Relaxed structures: Mg2CdZnS4

Hydrostatic pressure was applied to Mg2CdZnS4. The atoms and the lattice relaxed at each pressure.

Mg2CdZnS4 (Cm), relaxed in r2SCAN (VASP):
{"group": "Cm", "cell": {"a": 6.923, "b": 11.971, "c": 13.194, "beta": 99.95}, "sites": [["Cd", "2a", 0.0837, 0.5, 0.7484], ["Cd", "4b", 0.0847, 0.3347, 0.2511], ["Mg", "2a", 0.3246, 0, 0.9949], ["Mg", "2a", 0.3418, 0.5, 0.5027], ["Mg", "4b", 0.3294, 0.1665, 0.5018], ["Mg", "4b", 0.3351, 0.3333, 0.9962], ["S", "2a", 0.1452, 0.5, 0.9434], ["S", "2a", 0.1459, 0, 0.4321], ["S", "2a", 0.3733, 0, 0.1829], ["S", "2a", 0.4203, 0.5, 0.6911], ["S", "4b", 0.1444, 0.1683, 0.9312], ["S", "4b", 0.1469, 0.3352, 0.4461], ["S", "4b", 0.3854, 0.1765, 0.6902], ["S", "4b", 0.4064, 0.3423, 0.1845], ["Zn", "2a", 0.0837, 0, 0.2505], ["Zn", "4b", 0.0834, 0.1674, 0.7508]]}

Mg2CdZnS4 (Cm), relaxed in PBEsol (GPAW):
{"group": "Cm", "cell": {"a": 6.889, "b": 11.916, "c": 13.137, "beta": 99.96}, "sites": [["Cd", "2a", 0.0825, 0, 0.2515], ["Cd", "4b", 0.0823, 0.1654, 0.7491], ["Mg", "2a", 0.3252, 0.5, 0.4973], ["Mg", "2a", 0.3422, 0, 0.0049], ["Mg", "4b", 0.3316, 0.3331, 0.0032], ["Mg", "4b", 0.3374, 0.1662, 0.4983], ["S", "2a", 0.0214, 0.5, 0.5688], ["S", "2a", 0.0219, 0, 0.0578], ["S", "2a", 0.2471, 0.5, 0.3079], ["S", "2a", 0.2919, 0, 0.8158], ["S", "4b", 0.0204, 0.1649, 0.5554], ["S", "4b", 0.0228, 0.3317, 0.0695], ["S", "4b", 0.2606, 0.3419, 0.8141], ["S", "4b", 0.2797, 0.1759, 0.309], ["Zn", "2a", 0.0829, 0.5, 0.7496], ["Zn", "4b", 0.0827, 0.3325, 0.2496]]}

Mg2CdZnS4 (Cm), at 1.5 GPa, relaxed in r2SCAN (VASP):
{"group": "Cm", "cell": {"a": 6.873, "b": 11.882, "c": 13.095, "beta": 99.94}, "sites": [["Cd", "2a", 0.082, 0, 0.2521], ["Cd", "4b", 0.0822, 0.1652, 0.7488], ["Mg", "2a", 0.3249, 0.5, 0.4971], ["Mg", "2a", 0.3425, 0, 0.0054], ["Mg", "4b", 0.3318, 0.3333, 0.0037], ["Mg", "4b", 0.3378, 0.1664, 0.4983], ["S", "2a", 0.0211, 0.5, 0.5678], ["S", "2a", 0.0218, 0, 0.0567], ["S", "2a", 0.245, 0.5, 0.3088], ["S", "2a", 0.294, 0, 0.8174], ["S", "4b", 0.0202, 0.1647, 0.5536], ["S", "4b", 0.0225, 0.3316, 0.0686], ["S", "4b", 0.2604, 0.3424, 0.8156], ["S", "4b", 0.2806, 0.1767, 0.3099], ["Zn", "2a", 0.0831, 0.5, 0.7493], ["Zn", "4b", 0.0822, 0.3323, 0.2492]]}

Mg2CdZnS4 (Cm), at 1.5 GPa, relaxed in PBEsol (GPAW):
{"group": "Cm", "cell": {"a": 6.84, "b": 11.828, "c": 13.034, "beta": 99.95}, "sites": [["Cd", "2a", 0.0823, 0, 0.2519], ["Cd", "4b", 0.0822, 0.1653, 0.749], ["Mg", "2a", 0.3251, 0.5, 0.4971], ["Mg", "2a", 0.3424, 0, 0.0051], ["Mg", "4b", 0.3317, 0.3331, 0.0032], ["Mg", "4b", 0.3376, 0.1661, 0.4983], ["S", "2a", 0.0214, 0.5, 0.5687], ["S", "2a", 0.0219, 0, 0.0577], ["S", "2a", 0.2466, 0.5, 0.3079], ["S", "2a", 0.2921, 0, 0.8161], ["S", "4b", 0.0204, 0.1648, 0.5551], ["S", "4b", 0.0229, 0.3316, 0.0695], ["S", "4b", 0.2605, 0.3419, 0.8142], ["S", "4b", 0.2798, 0.176, 0.309], ["Zn", "2a", 0.0829, 0.5, 0.7496], ["Zn", "4b", 0.0826, 0.3323, 0.2497]]}

Mg2CdZnS4 (Cm), at 3 GPa, relaxed in r2SCAN (VASP):
{"group": "Cm", "cell": {"a": 6.829, "b": 11.8, "c": 13.005, "beta": 99.93}, "sites": [["Cd", "2a", 0.0813, 0, 0.2524], ["Cd", "4b", 0.082, 0.1651, 0.7487], ["Mg", "2a", 0.325, 0.5, 0.4969], ["Mg", "2a", 0.343, 0, 0.0056], ["Mg", "4b", 0.3321, 0.3332, 0.0037], ["Mg", "4b", 0.3385, 0.1662, 0.4983], ["S", "2a", 0.0216, 0.5, 0.5679], ["S", "2a", 0.0221, 0, 0.0567], ["S", "2a", 0.244, 0.5, 0.3087], ["S", "2a", 0.2941, 0, 0.8177], ["S", "4b", 0.0207, 0.1646, 0.5533], ["S", "4b", 0.0229, 0.3315, 0.0686], ["S", "4b", 0.2602, 0.3424, 0.8157], ["S", "4b", 0.2803, 0.1767, 0.31], ["Zn", "2a", 0.0827, 0.5, 0.7493], ["Zn", "4b", 0.0814, 0.3321, 0.2492]]}

Mg2CdZnS4 (Cm), at 3 GPa, relaxed in PBEsol (GPAW):
{"group": "Cm", "cell": {"a": 6.795, "b": 11.747, "c": 12.941, "beta": 99.94}, "sites": [["Cd", "2a", 0.082, 0, 0.2523], ["Cd", "4b", 0.082, 0.1651, 0.7489], ["Mg", "2a", 0.3249, 0.5, 0.497], ["Mg", "2a", 0.3427, 0, 0.0054], ["Mg", "4b", 0.3317, 0.333, 0.0032], ["Mg", "4b", 0.338, 0.166, 0.4982], ["S", "2a", 0.0215, 0.5, 0.5687], ["S", "2a", 0.0219, 0, 0.0576], ["S", "2a", 0.246, 0.5, 0.3078], ["S", "2a", 0.2923, 0, 0.8165], ["S", "4b", 0.0205, 0.1647, 0.5547], ["S", "4b", 0.023, 0.3315, 0.0694], ["S", "4b", 0.2603, 0.3419, 0.8143], ["S", "4b", 0.2798, 0.1761, 0.3091], ["Zn", "2a", 0.0828, 0.5, 0.7495], ["Zn", "4b", 0.0826, 0.3322, 0.2498]]}

Mg2CdZnS4 (Cm), at 6 GPa, relaxed in r2SCAN (VASP):
{"group": "Cm", "cell": {"a": 6.752, "b": 11.657, "c": 12.84, "beta": 99.9}, "sites": [["Cd", "2a", 0.0803, 0, 0.253], ["Cd", "4b", 0.0811, 0.1647, 0.7484], ["Mg", "2a", 0.3251, 0.5, 0.4969], ["Mg", "2a", 0.344, 0, 0.0066], ["Mg", "4b", 0.3328, 0.333, 0.0034], ["Mg", "4b", 0.3396, 0.166, 0.4981], ["S", "2a", 0.0219, 0.5, 0.568], ["S", "2a", 0.0225, 0, 0.0566], ["S", "2a", 0.2427, 0.5, 0.3088], ["S", "2a", 0.2936, 0, 0.8186], ["S", "4b", 0.0214, 0.1645, 0.5526], ["S", "4b", 0.0239, 0.3313, 0.0685], ["S", "4b", 0.2593, 0.3423, 0.8156], ["S", "4b", 0.2802, 0.1768, 0.3099], ["Zn", "2a", 0.0812, 0.5, 0.7494], ["Zn", "4b", 0.0812, 0.3319, 0.2494]]}

Mg2CdZnS4 (Cm), at 6 GPa, relaxed in PBEsol (GPAW):
{"group": "Cm", "cell": {"a": 6.718, "b": 11.605, "c": 12.772, "beta": 99.9}, "sites": [["Cd", "2a", 0.0813, 0, 0.2531], ["Cd", "4b", 0.0817, 0.1647, 0.7487], ["Mg", "2a", 0.3246, 0.5, 0.4967], ["Mg", "2a", 0.3432, 0, 0.0061], ["Mg", "4b", 0.3321, 0.3329, 0.0031], ["Mg", "4b", 0.3388, 0.1659, 0.4983], ["S", "2a", 0.0218, 0.5, 0.5688], ["S", "2a", 0.0221, 0, 0.0576], ["S", "2a", 0.2446, 0.5, 0.3077], ["S", "2a", 0.2926, 0, 0.8172], ["S", "4b", 0.0209, 0.1645, 0.554], ["S", "4b", 0.0234, 0.3313, 0.0692], ["S", "4b", 0.2598, 0.3418, 0.8143], ["S", "4b", 0.2797, 0.1762, 0.3091], ["Zn", "2a", 0.0825, 0.5, 0.7496], ["Zn", "4b", 0.0823, 0.332, 0.2499]]}
